Relaxed structures: V4W5

In V4W5, every V atom was replaced by Nb, Mo or Ta. Each began in the structure of V4W5, and the atoms and the lattice relaxed within its symmetry.

V4W5 (C2/m), relaxed in PBEsol (VASP):
{"group": "C2/m", "cell": {"a": 9.238, "b": 4.324, "c": 7.966, "beta": 125.32}, "sites": [["V", "4i", 0.0017, 0, 0.3353], ["V", "4i", 0.167, 0.5, 0.2235], ["W", "2a", 0, 0, 0], ["W", "4i", 0.165, 0.5, 0.8878], ["W", "4i", 0.1671, 0.5, 0.5545]]}

Nb4W5 (C2/m), relaxed in PBEsol (VASP):
{"group": "C2/m", "cell": {"a": 9.626, "b": 4.524, "c": 8.301, "beta": 125.34}, "sites": [["Nb", "4i", 0.0028, 0, 0.3329], ["Nb", "4i", 0.1652, 0.5, 0.221], ["W", "2a", 0, 0, 0], ["W", "4i", 0.1641, 0.5, 0.5564], ["W", "4i", 0.171, 0.5, 0.8902]]}

Mo4W5 (C2/m), relaxed in r2SCAN (VASP):
{"group": "C2/m", "cell": {"a": 9.491, "b": 4.479, "c": 8.218, "beta": 125.23}, "sites": [["Mo", "4i", 0.0553, 0.5, 0.2223], ["Mo", "4i", 0.1669, 0.5, 0.6668], ["W", "2a", 0, 0, 0], ["W", "4i", 0.1114, 0, 0.4446], ["W", "4i", 0.2221, 0, 0.8882]]}

Mo4W5 (C2/m), relaxed in PBEsol (VASP):
{"group": "C2/m", "cell": {"a": 9.436, "b": 4.451, "c": 8.167, "beta": 125.28}, "sites": [["Mo", "4i", 0.0001, 0, 0.3332], ["Mo", "4i", 0.167, 0.5, 0.2223], ["W", "2a", 0, 0, 0], ["W", "4i", 0.166, 0.5, 0.8882], ["W", "4i", 0.1668, 0.5, 0.5554]]}

Ta4W5 (C2/m), relaxed in PBEsol (VASP):
{"group": "C2/m", "cell": {"a": 9.672, "b": 4.513, "c": 8.323, "beta": 125.41}, "sites": [["Ta", "4i", 0.0042, 0, 0.3325], ["Ta", "4i", 0.1639, 0.5, 0.2215], ["W", "2a", 0, 0, 0], ["W", "4i", 0.1632, 0.5, 0.5568], ["W", "4i", 0.1726, 0.5, 0.8909]]}

Ta4W5 (C2/m), held on the lattice of V4W5, relaxed in r2SCAN (VASP):
{"group": "C2/m", "cell": {"a": 9.322, "b": 4.343, "c": 8.02, "beta": 125.38}, "sites": [["Ta", "4i", 0.0036, 0, 0.3331], ["Ta", "4i", 0.1647, 0.5, 0.2214], ["W", "2a", 0, 0, 0], ["W", "4i", 0.164, 0.5, 0.5563], ["W", "4i", 0.1713, 0.5, 0.8905]]}

Ta4W5 (C2/m), held on the lattice of V4W5, relaxed in PBEsol (VASP):
{"group": "C2/m", "cell": {"a": 9.238, "b": 4.324, "c": 7.967, "beta": 125.33}, "sites": [["Ta", "4i", 0.0031, 0, 0.3332], ["Ta", "4i", 0.1649, 0.5, 0.2214], ["W", "2a", 0, 0, 0], ["W", "4i", 0.1644, 0.5, 0.5562], ["W", "4i", 0.1706, 0.5, 0.8902]]}
